Triclinic Sr4Au4In3Ag from first principles

Sr4Au4In3Ag was modelled from SrAuAg (C2/m) by replacing 75% of the Ag by In in an ordered pattern.

Method
PBEsol: plane-wave DFT, gave the structure
PET-OMAD-S: machine-learned potential, relaxed for itself
r2SCAN: meta-GGA DFT, relaxed for itself

Computing times, on virtual CPUs of a shared AMD EPYC server
Method | k-points | One run
PBEsol | 5×5×4 | 4 min on 1 CPU
r2SCAN | 5×5×4 | 2.2 min on 2 CPUs
PET-OMAD-S | n/a | under 1 s on 1 CPU
One run is the wall time to compute the 12-atom cell from scratch, at fixed geometry with those k-points, plus any analysis of its bands, orbitals and charges, which differs between methods.

The density of states is a broadened average over interpolated bands, and can be 20% or more from the value at the Fermi level itself.

Structure
The crystal is triclinic (P1). Its primitive cell in POSCAR format:
Sr4Au4In3Ag
1.0
5.4257 -2.3185 0.086
0.6377 2.323 6.0984
-4.7839 -4.6233 6.0017
Sr Ag In Au
4 1 3 4
Direct
0.9369 0.1867 0.1356
0.4247 0.6912 0.6207
0.0652 0.804 0.8764
0.5682 0.3188 0.3703
0.0504 0.6229 0.2852
0.5356 0.1169 0.7921
0.9661 0.3825 0.7091
0.4604 0.8807 0.2081
0.3715 0.3241 0.9784
0.8633 0.8241 0.4772
0.6278 0.6759 0.0223
0.13 0.172 0.5248

Properties
Property | Method and value
Formation energy (eV/atom) | PBEsol gives −0.593, PET-OMAD-S gives −0.585, r2SCAN gives −0.668
Volume per atom (Å³) | PBEsol gives 25.49, PET-OMAD-S gives 25.46, r2SCAN gives 26.40
Bulk modulus (GPa) | PBEsol gives 54, PET-OMAD-S gives 52, r2SCAN gives 52
Density of states within 0.4 eV of E_F (states/eV per atom) | PBEsol gives 0.52, r2SCAN gives 0.49
Shear modulus (GPa) | PBEsol gives 15, PET-OMAD-S gives 16, r2SCAN gives 16

It has no band gap in PBEsol.

Stability
At 0 K, PBEsol finds no imaginary vibration at the zone centre. Its PBEsol energy of mixing from SrAuAg and SrAuIn in the C2/m structure is +8 meV/atom.